Relaxed structures: GaAl4AsSb4

Films of GaAl4AsSb4 with (010) faces were cut to different thicknesses. Each has the bulk's composition, and bare surfaces. Indices refer to the conventional cell of the ordered crystal (Cm). The in-plane lattice was held at the bulk's, and all atoms relaxed.

The (010) surface of GaAl4AsSb4 (P1), 4.3 Å film, relaxed in r2SCAN (VASP):
20
Lattice="21.4747 0.005 0 -0.0012 6.0607 0 0 0 15.1683" pbc="T T F"
Sb 8.563 1.77 6.104
Sb 12.901 1.766 6.107
Sb 17.277 1.747 6.235
Sb 4.206 1.756 6.218
As 0.003 1.76 6.588
Ga 6.409 2.8 7.248
Al 10.732 2.871 7.164
Al 15.062 2.792 7.267
Al 2.055 2.749 7.437
Al 19.429 2.761 7.431
Al 8.691 5.789 7.737
Al 12.791 5.782 7.732
Al 4.324 5.82 7.902
Ga 17.145 5.833 7.921
Al 21.469 5.904 8.005
As 10.74 4.793 8.581
Sb 6.539 4.774 8.933
Sb 14.943 4.789 8.951
Sb 2.163 4.794 9.062
Sb 19.299 4.803 9.065

The (010) surface of GaAl4AsSb4 (P1), 4.3 Å film, relaxed in PBE (VASP):
20
Lattice="21.6807 0.001 0 -0.0024 6.1109 0 0 0 15.1683" pbc="T T F"
Sb 8.654 1.785 6.081
Sb 13.024 1.78 6.086
Sb 4.239 1.771 6.199
Sb 17.442 1.771 6.212
As 0.001 1.773 6.55
Al 10.839 2.892 7.17
Ga 6.472 2.818 7.255
Al 15.203 2.807 7.272
Al 2.069 2.767 7.442
Al 19.617 2.778 7.436
Al 8.775 5.834 7.733
Al 12.908 5.823 7.727
Al 4.362 5.863 7.896
Ga 17.311 5.874 7.914
Al -0.003 5.947 7.999
As 10.84 4.829 8.619
Sb 6.601 4.826 8.957
Sb 15.078 4.827 8.969
Sb 2.183 4.835 9.082
Sb 19.494 4.84 9.087

The (010) surface of GaAl4AsSb4 (P1), 6.5 Å film, relaxed in r2SCAN (VASP):
30
Lattice="21.4747 0.005 0 -0.0012 6.0607 0 0 0 17.334" pbc="T T F"
Sb 17.267 1.446 6.205
Sb 4.223 1.479 6.207
Sb 8.626 1.509 6.26
Sb 12.841 1.496 6.261
As 0.001 1.54 6.439
Ga 6.406 2.772 6.934
Al 15.079 2.756 6.929
Al 19.445 2.77 6.949
Al 2.026 2.767 6.962
Al 10.738 2.914 7.03
Al 8.726 0.224 8.666
Al 12.76 0.229 8.667
Al 4.287 0.309 8.667
Ga 17.175 0.301 8.667
Al 21.463 0.444 8.668
Sb 2.093 4.811 8.668
Sb 6.471 4.782 8.667
As 10.744 4.771 8.667
Sb 15.007 4.771 8.667
Sb 19.359 4.804 8.668
Al 10.738 2.915 10.304
Al 2.026 2.767 10.373
Ga 6.406 2.772 10.4
Al 15.08 2.757 10.406
Al 19.446 2.77 10.387
As 0.001 1.54 10.897
Sb 17.266 1.446 11.13
Sb 4.224 1.479 11.127
Sb 8.627 1.508 11.072
Sb 12.841 1.497 11.073

The (010) surface of GaAl4AsSb4 (P1), 6.5 Å film, relaxed in PBE (VASP):
30
Lattice="21.6807 0.001 0 -0.0024 6.1109 0 0 0 17.334" pbc="T T F"
Sb 4.251 1.486 6.183
Sb 8.714 1.507 6.232
Sb 12.968 1.492 6.236
Sb 17.434 1.463 6.172
As 21.678 1.546 6.406
Ga 6.466 2.794 6.923
Al 15.224 2.764 6.94
Al 2.04 2.782 6.974
Al 19.63 2.786 6.958
Al 10.846 2.91 7.034
Al 8.821 0.241 8.666
Al 12.875 0.239 8.666
Al 4.324 0.331 8.668
Ga 17.344 0.328 8.668
Al 21.672 0.47 8.668
Sb 6.534 4.84 8.667
As 10.847 4.805 8.666
Sb 15.146 4.817 8.667
Sb 2.108 4.865 8.668
Sb 19.554 4.856 8.668
Al 10.846 2.91 10.298
Al 2.04 2.782 10.362
Ga 6.466 2.794 10.412
Al 15.223 2.764 10.393
Al 19.63 2.786 10.378
As 21.678 1.547 10.93
Sb 8.715 1.507 11.1
Sb 12.968 1.491 11.096
Sb 4.252 1.486 11.152
Sb 17.433 1.463 11.163

The (010) surface of GaAl4AsSb4 (P1), 8.7 Å film, relaxed in r2SCAN (VASP):
40
Lattice="21.4747 0.005 0 -0.0012 6.0607 0 0 0 19.4996" pbc="T T F"
Sb 17.287 1.438 6.209
Sb 4.203 1.476 6.18
Sb 8.629 1.526 6.194
Sb 12.841 1.521 6.196
As -0.001 1.499 6.521
Ga 6.399 2.692 7.009
Al 15.087 2.68 7.018
Al 2.022 2.696 7.099
Al 19.45 2.704 7.097
Al 10.738 2.851 7.118
Al 8.716 0.122 8.488
Al 12.769 0.129 8.49
Al 4.289 0.175 8.531
Ga 17.178 0.17 8.571
Al 21.468 0.335 8.678
Sb 6.479 4.702 8.697
As 10.743 4.728 8.695
Sb 14.999 4.7 8.715
Sb 2.093 4.717 8.785
Sb 19.368 4.721 8.792
Sb 8.631 1.689 10.708
Sb 12.831 1.689 10.715
As 0.006 1.695 10.805
Sb 4.262 1.667 10.785
Sb 17.217 1.675 10.803
Al 10.73 3.362 10.822
Ga 6.44 3.198 10.929
Al 2.031 3.156 11.01
Al 15.026 3.208 10.969
Al 19.453 3.155 11.012
Al 8.712 5.732 12.403
Al 12.759 5.729 12.401
Al 0 5.879 12.382
Al 4.349 5.708 12.482
Ga 17.135 5.725 12.491
As 10.735 4.531 12.979
Sb 2.103 4.548 13.304
Sb 6.549 4.466 13.291
Sb 14.94 4.509 13.32
Sb 19.366 4.558 13.306

The (010) surface of GaAl4AsSb4 (P1), 8.7 Å film, relaxed in PBE (VASP):
40
Lattice="21.6807 0.001 0 -0.0024 6.1109 0 0 0 19.4996" pbc="T T F"
Sb 4.23 1.483 6.14
Sb 8.721 1.534 6.151
Sb 12.967 1.525 6.16
Sb 17.452 1.458 6.168
As 21.676 1.501 6.474
Ga 6.458 2.711 6.985
Al 15.229 2.688 7.021
Al 2.036 2.707 7.099
Al 19.637 2.714 7.097
Al 10.846 2.853 7.12
Al 8.8 0.13 8.468
Al 12.891 0.135 8.477
Al 4.329 0.183 8.514
Ga 17.345 0.172 8.553
Al 21.677 0.341 8.666
Sb 15.134 4.739 8.717
Sb 6.541 4.752 8.691
As 10.845 4.77 8.691
Sb 2.112 4.762 8.784
Sb 19.562 4.76 8.796
Sb 8.723 1.704 10.704
Sb 12.954 1.707 10.716
As 0.006 1.714 10.809
Sb 4.295 1.683 10.783
Sb 17.382 1.697 10.809
Al 10.835 3.396 10.834
Ga 6.504 3.227 10.947
Al 2.05 3.19 11.023
Al 15.169 3.238 10.986
Al 19.639 3.186 11.032
Al 8.795 5.77 12.403
Al 12.875 5.763 12.401
Al 0.004 5.908 12.38
Al 4.387 5.743 12.479
Ga 17.297 5.767 12.515
As 10.834 4.556 13.026
Sb 6.611 4.513 13.332
Sb 2.126 4.58 13.34
Sb 19.56 4.59 13.349
Sb 15.069 4.539 13.36
